Relaxed structures: HfZr3S4Se4

In HfZr3S4Se4, one S atom in 12 (next to 1 Hf and 2 Zr) was replaced by P, As or Sb. All runs used one cell of 36 atoms, in which the atoms and the lattice relaxed.

HfZr3S4Se4 (P3), relaxed in r2SCAN+D3(BJ):
{"group": "P3", "cell": {"a": 7.436, "c": 6.024}, "sites": [["Hf", "1a", 0, 0, 0.989], ["S", "1c", "2/3", "1/3", 0.7558], ["S", "3d", 0.1648, 0.8352, 0.7578], ["Se", "1b", "1/3", "2/3", 0.2554], ["Se", "3d", 0.3318, 0.1659, 0.2554], ["Zr", "3d", 0.5, 0.4998, 0.9867]]}

HfZr3S4Se4 (started in P3), relaxed in rVV10:
{"group": "P3m1", "cell": {"a": 7.506, "c": 6.018}, "sites": [["Hf", "1a", 0, 0, 0.9877], ["S", "1c", "2/3", "1/3", 0.7521], ["S", "3d", 0.165, 0.33, 0.754], ["Se", "1b", "1/3", "2/3", 0.2603], ["Se", "3d", 0.3321, 0.1661, 0.2604], ["Zr", "3d", 0.5001, 0.0001, 0.9855]]}

HfZr3S4Se4 (P3), relaxed in r2SCAN+rVV10:
{"group": "P3", "cell": {"a": 7.441, "c": 6.035}, "sites": [["Hf", "1a", 0, 0, 0.0109], ["S", "1c", "2/3", "1/3", 0.2442], ["S", "3d", 0.1647, 0.3295, 0.2421], ["Se", "1b", "1/3", "2/3", 0.7447], ["Se", "3d", 0.3318, 0.1659, 0.7448], ["Zr", "3d", 0.5, 0.0001, 0.0132]]}

P substituting for S (next to 1 Hf and 2 Zr) in HfZr3S4Se4 (P3), 1 in 12, relaxed in r2SCAN+D3(BJ):
36
Lattice="3.7055 -6.4247 -5.9867 -7.413 0.0071 -5.9957 3.7059 6.4395 -6.0027" pbc="T T T"
Hf -0.001 0.057 -17.889
Se -0.006 -2.12 -13.535
Se -1.843 1.082 -13.549
Se 1.844 1.083 -13.549
Zr -1.897 -3.227 -11.862
Zr 1.838 -3.203 -11.916
Zr -3.707 0.01 -11.908
Hf -0.007 0.008 -11.933
Zr 3.708 0.017 -11.908
Zr -1.855 3.238 -11.924
Zr 1.866 3.228 -11.926
S 0.017 -4.288 -10.505
S 5.562 -1.053 -10.524
S -1.83 -1.022 -10.524
S 1.825 -1.047 -10.535
S 0 2.138 -10.545
S 3.687 2.147 -10.514
S -3.707 2.166 -10.528
S -1.861 5.377 -10.533
P -3.708 -4.294 -10.447
Se -3.707 -2.139 -7.552
Se -1.848 1.074 -7.55
Se -0.001 4.297 -7.556
Se 1.855 -5.361 -7.532
Se 0.006 -2.126 -7.54
Se 3.705 -2.132 -7.535
Se -5.562 1.07 -7.54
Se 1.845 1.074 -7.55
Se 3.705 4.31 -7.55
Zr 1.895 -3.234 -5.866
Zr -3.71 0.009 -5.913
Hf 0.006 0.001 -5.937
Zr 1.854 3.23 -5.926
S -1.827 -1.055 -4.54
S 1.831 -1.028 -4.528
S -0.002 2.13 -4.548

P substituting for S (next to 1 Hf and 2 Zr) in HfZr3S4Se4 (P3), 1 in 12, relaxed in rVV10:
36
Lattice="3.7412 -6.4846 -5.994 -7.4842 0.0083 -6.0041 3.7415 6.5018 -6.0124" pbc="T T T"
Hf -0.001 0.065 -17.903
Se -0.007 -2.139 -13.581
Se -1.862 1.095 -13.594
Se 1.864 1.097 -13.594
Zr -1.918 -3.257 -11.867
Zr 1.855 -3.232 -11.928
Zr -3.743 0.012 -11.917
Hf -0.007 0.009 -11.941
Zr 3.745 0.02 -11.917
Zr -1.873 3.271 -11.934
Zr 1.885 3.261 -11.936
S 0.018 -4.326 -10.502
S 1.845 -1.057 -10.531
S 5.613 -1.063 -10.519
S -1.85 -1.031 -10.519
S -3.744 2.19 -10.526
S 0 2.163 -10.541
S 3.722 2.17 -10.51
S -1.876 5.43 -10.529
P -3.743 -4.33 -10.438
Se 1.872 -5.41 -7.569
Se -3.743 -2.159 -7.588
Se 3.741 -2.152 -7.572
Se 0.005 -2.148 -7.578
Se -5.615 1.082 -7.578
Se -1.869 1.086 -7.59
Se 1.865 1.085 -7.589
Se 0.001 4.339 -7.595
Se 3.741 4.351 -7.588
Zr 1.916 -3.266 -5.863
Zr -3.746 0.011 -5.913
Hf 0.006 0.001 -5.939
Zr 1.872 3.263 -5.93
S -1.846 -1.064 -4.528
S 1.85 -1.038 -4.515
S -0.002 2.155 -4.537

P substituting for S (next to 1 Hf and 2 Zr) in HfZr3S4Se4 (P3), 1 in 12, relaxed in r2SCAN+rVV10:
36
Lattice="3.7087 -6.429 -5.9974 -7.4182 0.0089 -6.0076 3.7088 6.447 -6.017" pbc="T T T"
Hf 0 0.061 -17.926
Se -0.006 -2.119 -13.561
Se -1.844 1.086 -13.576
Se 1.846 1.086 -13.575
Hf -0.007 0.011 -11.958
Zr -1.856 3.243 -11.95
Zr 1.868 3.235 -11.952
Zr -1.898 -3.226 -11.885
Zr 1.84 -3.203 -11.94
Zr -3.71 0.013 -11.932
Zr 3.712 0.02 -11.932
S 1.826 -1.044 -10.558
S 0.001 2.143 -10.569
S -3.709 2.172 -10.552
S -1.862 5.385 -10.558
P -3.71 -4.295 -10.468
S 0.018 -4.288 -10.527
S 5.567 -1.051 -10.547
S -1.831 -1.019 -10.547
S 3.69 2.153 -10.537
Se -3.709 -2.139 -7.566
Se 0.006 -2.126 -7.553
Se -5.567 1.072 -7.554
Se -1.849 1.076 -7.565
Se 1.846 1.076 -7.565
Se -0.001 4.302 -7.571
Se 3.708 4.316 -7.565
Se 1.857 -5.365 -7.544
Se 3.709 -2.133 -7.549
Zr 1.896 -3.236 -5.878
Zr -3.712 0.011 -5.925
Hf 0.006 0.003 -5.949
Zr 1.856 3.235 -5.94
S -1.827 -1.054 -4.551
S -0.002 2.134 -4.559
S 1.832 -1.026 -4.538

As substituting for S (next to 1 Hf and 2 Zr) in HfZr3S4Se4 (P3), 1 in 12, relaxed in r2SCAN+D3(BJ):
36
Lattice="3.7087 -6.4312 -5.9986 -7.4196 0.0061 -6.0067 3.7091 6.4442 -6.0125" pbc="T T T"
Hf -0.001 0.025 -17.947
Se 0.002 -2.116 -13.563
Se -1.844 1.081 -13.566
Se 1.845 1.084 -13.565
Hf -0.005 0.009 -11.95
Zr -1.877 -3.216 -11.912
Zr 1.844 -3.208 -11.94
Zr -3.713 0.007 -11.929
Zr 3.713 0.014 -11.93
Zr -1.855 3.234 -11.941
Zr 1.864 3.229 -11.941
S 5.57 -1.06 -10.552
S -1.83 -1.027 -10.551
S 1.829 -1.05 -10.558
S 0 2.137 -10.561
S -3.713 2.163 -10.551
S -1.865 5.379 -10.559
S 0.015 -4.29 -10.534
S 3.693 2.149 -10.54
As -3.71 -4.296 -10.359
Se -3.71 -2.143 -7.558
Se -0.005 -2.125 -7.556
Se 3.708 -2.134 -7.55
Se -5.569 1.07 -7.552
Se -1.852 1.075 -7.562
Se 1.847 1.072 -7.561
Se 0 4.3 -7.566
Se 3.71 4.302 -7.565
Se 1.859 -5.367 -7.545
Hf 0.003 0.004 -5.95
Zr 1.874 -3.224 -5.905
Zr -3.712 0.01 -5.923
Zr 1.854 3.227 -5.939
S -1.83 -1.054 -4.552
S -0.003 2.131 -4.559
S 1.828 -1.031 -4.545

As substituting for S (next to 1 Hf and 2 Zr) in HfZr3S4Se4 (P3), 1 in 12, relaxed in rVV10:
36
Lattice="3.7442 -6.4899 -6.0077 -7.4897 0.0086 -6.0178 3.7444 6.5075 -6.0266" pbc="T T T"
Hf 0 0.033 -17.978
Se 0.003 -2.132 -13.616
Se -1.862 1.097 -13.615
Se 1.865 1.1 -13.615
Zr 1.862 -3.234 -11.957
Hf -0.005 0.012 -11.962
Zr -1.872 3.269 -11.954
Zr 1.883 3.264 -11.955
Zr -1.895 -3.243 -11.93
Zr -3.749 0.011 -11.943
Zr 3.751 0.019 -11.943
S 1.851 -1.058 -10.559
S 5.622 -1.066 -10.554
S -1.85 -1.034 -10.551
S -3.749 2.188 -10.553
S 0.001 2.165 -10.56
S -1.881 5.435 -10.562
S 0.016 -4.324 -10.536
S 3.73 2.175 -10.542
As -3.745 -4.329 -10.345
Se 1.874 -5.416 -7.587
Se -3.746 -2.162 -7.595
Se 3.743 -2.152 -7.593
Se -0.006 -2.145 -7.598
Se -5.619 1.082 -7.596
Se -1.872 1.088 -7.604
Se 1.867 1.085 -7.604
Se 0.001 4.344 -7.61
Se 3.747 4.342 -7.609
Hf 0.003 0.006 -5.955
Zr 1.893 -3.253 -5.911
Zr -3.749 0.014 -5.925
Zr 1.871 3.26 -5.946
S -0.003 2.157 -4.551
S -1.849 -1.061 -4.541
S 1.847 -1.04 -4.535

As substituting for S (next to 1 Hf and 2 Zr) in HfZr3S4Se4 (P3), 1 in 12, relaxed in r2SCAN+rVV10:
36
Lattice="3.7118 -6.4347 -6.0105 -7.4244 0.0084 -6.0201 3.712 6.4518 -6.029" pbc="T T T"
Hf 0 0.031 -17.988
Se 0.002 -2.114 -13.592
Se -1.844 1.085 -13.596
Se 1.848 1.088 -13.595
Zr 1.846 -3.206 -11.967
Zr -3.715 0.011 -11.957
Hf -0.004 0.013 -11.979
Zr 3.717 0.018 -11.957
Zr -1.855 3.241 -11.97
Zr 1.866 3.236 -11.971
Zr -1.877 -3.215 -11.938
S 0.016 -4.289 -10.559
S 5.575 -1.056 -10.578
S -1.83 -1.022 -10.577
S 1.831 -1.046 -10.584
S 0.001 2.143 -10.588
S -3.714 2.17 -10.577
S 3.696 2.156 -10.566
S -1.865 5.387 -10.587
As -3.712 -4.296 -10.384
Se 1.861 -5.371 -7.558
Se -3.712 -2.143 -7.574
Se -0.004 -2.124 -7.572
Se 3.711 -2.134 -7.566
Se -5.573 1.072 -7.568
Se -1.853 1.078 -7.578
Se 1.848 1.075 -7.578
Se 0 4.306 -7.584
Se 3.713 4.308 -7.583
Hf 0.003 0.006 -5.964
Zr 1.855 3.232 -5.954
Zr 1.876 -3.224 -5.917
Zr -3.715 0.012 -5.937
S -1.83 -1.052 -4.564
S 1.83 -1.028 -4.556
S -0.002 2.135 -4.572

Sb substituting for S (next to 1 Hf and 2 Zr) in HfZr3S4Se4 (P3), 1 in 12, spin-polarized, relaxed in r2SCAN+D3(BJ):
36
Lattice="3.7332 -6.4864 -6.0228 -7.4717 -0.0149 -6.0101 3.7334 6.4571 -5.991" pbc="T T T"
Se 0.038 -2.136 -13.569
Se -1.84 1.051 -13.554
Se 1.846 1.07 -13.554
Zr 1.868 -3.271 -11.966
Zr -1.817 -3.232 -11.992
Hf -3.736 6.362 -11.991
Zr -3.754 -0.029 -11.939
Hf 0.001 -0.028 -11.928
Zr 3.737 -0.042 -11.948
Zr -1.867 3.203 -11.906
Zr 1.866 3.211 -11.901
S 0.03 -4.354 -10.576
S -1.847 -1.064 -10.582
S 1.856 -1.1 -10.577
S 5.6 -1.129 -10.588
S -3.749 2.116 -10.559
S 3.708 2.102 -10.56
S -1.874 5.358 -10.562
S -0.003 2.1 -10.541
Sb -3.741 -4.355 -10.16
Se -0.056 -2.138 -7.56
Se 1.858 1.048 -7.563
Se -1.874 1.068 -7.56
Se 0.007 4.306 -7.557
Se 3.747 4.258 -7.551
Se 1.895 -5.405 -7.547
Se -3.744 -2.181 -7.544
Se 3.733 -2.191 -7.534
Se -5.629 1.068 -7.528
Zr 1.808 -3.223 -5.987
Hf -0.004 -0.003 -5.962
Zr -3.729 -0.005 -5.93
Zr 1.857 3.212 -5.949
S -1.848 -1.07 -4.562
S 1.828 -1.049 -4.577
S -0.001 2.118 -4.566

Sb substituting for S (next to 1 Hf and 2 Zr) in HfZr3S4Se4 (P3), 1 in 12, spin-polarized, relaxed in rVV10 (doubtful):
36
Lattice="3.7565 -6.5178 -6.0511 -7.5184 -0.0051 -6.049 3.7566 6.5079 -6.0402" pbc="T T T"
Se 0.03 -2.131 -13.69
Se -1.865 1.08 -13.647
Se 1.864 1.085 -13.647
Zr -1.859 -3.246 -12.087
Zr 1.873 -3.273 -12.028
Zr -3.779 -0.014 -11.991
Hf -0.006 -0.011 -11.99
Zr 3.765 -0.02 -11.998
Zr -1.877 3.246 -11.971
Zr 1.885 3.243 -11.973
S 0.007 -4.355 -10.625
S -1.867 -1.076 -10.626
S 1.865 -1.094 -10.617
S 5.651 -1.098 -10.634
S -0.001 2.138 -10.585
S 3.759 2.146 -10.611
S -3.777 2.156 -10.603
S -1.901 5.433 -10.621
Sb -3.762 -4.356 -10.191
Se 1.878 -5.447 -7.643
Se -3.763 -2.189 -7.601
Se 3.754 -2.161 -7.64
Se -0.049 -2.148 -7.643
Se -5.636 1.071 -7.637
Se -1.884 1.079 -7.632
Se 1.873 1.07 -7.63
Se 0.003 4.341 -7.629
Se 3.771 4.298 -7.638
Hf 3.761 6.456 -6.052
Zr 1.848 -3.251 -6.041
Zr -3.755 0.007 -5.95
Hf -0.001 0.001 -5.989
Zr 1.868 3.246 -5.976
S -1.857 -1.068 -4.568
S 1.846 -1.067 -4.585
S -0.004 2.146 -4.577

Sb substituting for S (next to 1 Hf and 2 Zr) in HfZr3S4Se4 (P3), 1 in 12, spin-polarized, relaxed in r2SCAN+rVV10:
36
Lattice="3.7365 -6.4915 -6.0353 -7.4771 -0.015 -6.0217 3.7367 6.462 -6.0032" pbc="T T T"
Se 0.038 -2.137 -13.595
Se -1.842 1.051 -13.58
Se 1.848 1.07 -13.58
Zr 1.871 -3.273 -11.991
Zr -1.817 -3.235 -12.015
Zr -3.756 -0.029 -11.962
Hf 0.002 -0.028 -11.953
Zr 3.741 -0.042 -11.972
Hf -3.738 6.367 -12.014
Zr -1.868 3.205 -11.931
Zr 1.867 3.214 -11.927
S 0.031 -4.357 -10.599
S -1.847 -1.065 -10.604
S 1.858 -1.101 -10.6
S 5.605 -1.13 -10.611
S -3.751 2.118 -10.581
S -0.002 2.101 -10.564
S 3.711 2.103 -10.582
S -1.874 5.361 -10.584
Sb -3.743 -4.359 -10.182
Se 1.898 -5.409 -7.561
Se -3.747 -2.182 -7.558
Se -0.055 -2.14 -7.574
Se 1.859 1.049 -7.577
Se -1.875 1.068 -7.574
Se 0.008 4.309 -7.571
Se 3.751 4.262 -7.565
Se 3.736 -2.193 -7.547
Se -5.633 1.069 -7.54
Zr 1.81 -3.226 -5.998
Hf -0.004 -0.003 -5.975
Zr 1.859 3.214 -5.962
Zr -3.732 -0.005 -5.941
S -1.848 -1.071 -4.573
S 1.83 -1.05 -4.587
S -0.001 2.12 -4.577
